Relaxed structures: Lu2Zr2O7

In Lu2Zr2O7, every Zr atom was replaced by Ti, Ge, Sn or Hf. Each began in the structure of Lu2Zr2O7, and the atoms and the lattice relaxed within its symmetry.

Lu2Ge2O7 (Fd-3m), relaxed in PBEsol:
{"group": "Fd-3m", "origin": 2, "cell": {"a": 9.817}, "sites": [["Ge", "16c", 0, 0, 0], ["Lu", "16d", 0, 0, 0.5], ["O", "8b", 0.125, 0.125, 0.625], ["O", "48f", 0.0796, 0.375, 0.375]]}

Lu2Ge2O7 (Fd-3m), held on the lattice of Lu2Zr2O7, relaxed in PBEsol:
{"group": "Fd-3m", "origin": 2, "cell": {"a": 10.348}, "sites": [["Ge", "16c", 0, 0, 0], ["Lu", "16d", 0, 0, 0.5], ["O", "8b", 0.125, 0.125, 0.625], ["O", "48f", 0.0789, 0.375, 0.375]]}
